Relaxed structures: TaNbO4

Hydrostatic pressure was applied to TaNbO4. The atoms and the lattice relaxed at each pressure.

TaNbO4 (Cmmm), at 2.5 GPa, relaxed in PBEsol (VASP):
{"group": "Cmmm", "cell": {"a": 6.951, "b": 6.96, "c": 2.869}, "sites": [["Nb", "2a", 0, 0, 0], ["O", "4g", 0.2097, 0.5, 0], ["O", "4j", 0, 0.2138, 0.5], ["Ta", "2c", 0, 0.5, 0.5]]}

TaNbO4 (Cmmm), at 5 GPa, relaxed in PBEsol (VASP):
{"group": "Cmmm", "cell": {"a": 6.932, "b": 6.941, "c": 2.859}, "sites": [["Nb", "2a", 0, 0, 0], ["O", "4g", 0.21, 0.5, 0], ["O", "4j", 0, 0.214, 0.5], ["Ta", "2c", 0, 0.5, 0.5]]}

TaNbO4 (Cmmm), at 10 GPa, relaxed in PBEsol (VASP):
{"group": "Cmmm", "cell": {"a": 6.895, "b": 6.905, "c": 2.84}, "sites": [["Nb", "2a", 0, 0, 0], ["O", "4g", 0.2107, 0.5, 0], ["O", "4j", 0, 0.2142, 0.5], ["Ta", "2c", 0, 0.5, 0.5]]}
